Monoclinic CdSnSi2O6 from first principles

The starting structure is that of SnZnGe2O6 (C2/c), with Ge replaced by Si and Zn replaced by Cd.

Method
The geometry is from r2SCAN (VASP, 520 eV cutoff) under symmetry constraints. Single-point runs followed with the hybrid HSE06@PBE (GPAW). Values from PBEsol (VASP) and the machine-learned potential SevenNet-l3i5 follow a separate relaxation.

Computing times, on virtual CPUs of a shared Intel Xeon server
Method | k-points | One run
r2SCAN (VASP) | 3×3×4 | not given
r2SCAN (GPAW) | 3×3×4 | 13 min on 8 CPUs
PBEsol (VASP) | 3×3×4 | not given
TPSS (VASP) | 3×3×4 | not given
HSE06@PBE (GPAW) | 2×2×3 | 3.1 min on 6 CPUs
SevenNet-l3i5 | n/a | 1.4 s on 1 CPU
One run is the wall time to compute the 20-atom cell from scratch, at fixed geometry with those k-points, plus any analysis of its bands, orbitals and charges, which differs between methods.

Structure
The crystal is monoclinic, C2/c (No. 15), with a = 10.664 Å, b = 9.179 Å, c = 5.440 Å, β = 105.0°. Its sites are O 8f (0.1998, 0.021, 0.010), 8f (0.1102, 0.385, 0.168), 8f (0.3583, 0.267, 0.336); Si 8f (0.2692, 0.407, 0.246); Cd 4e (0, 0.603, 1/4); Sn 4e (0, 0.195, 1/4). Cd has 6 O at 2.26 to 2.43 Å; Si has 4 O at 1.60 to 1.65 Å; Sn has 4 O at 2.21 to 2.39 Å.

Stability
At 0 K, PBEsol finds no imaginary vibration at the zone centre.

Properties
Property | Method and value
Band gap (eV) | r2SCAN gives 3.41, HSE06@PBE gives 4.13, PBEsol gives 2.99
Formation energy (eV/atom) | r2SCAN gives −2.329, PBEsol gives −2.190, SevenNet-l3i5 gives −2.106
Volume per atom (Å³) | r2SCAN gives 12.86, PBEsol gives 12.84, SevenNet-l3i5 gives 13.37
Bulk modulus (GPa) | SevenNet-l3i5 gives 87
Harmonic-mean electron mass (m_e) | r2SCAN gives 1.671, PBEsol gives 1.984
Harmonic-mean hole mass (m_e) | PBEsol gives 1.26
Highest TO phonon at Γ (cm⁻¹) | PBEsol gives 993, SevenNet-l3i5 gives 969

In r2SCAN the gap is indirect; the valence edge is mainly O p and Sn s; the conduction edge is mainly Cd s and O p.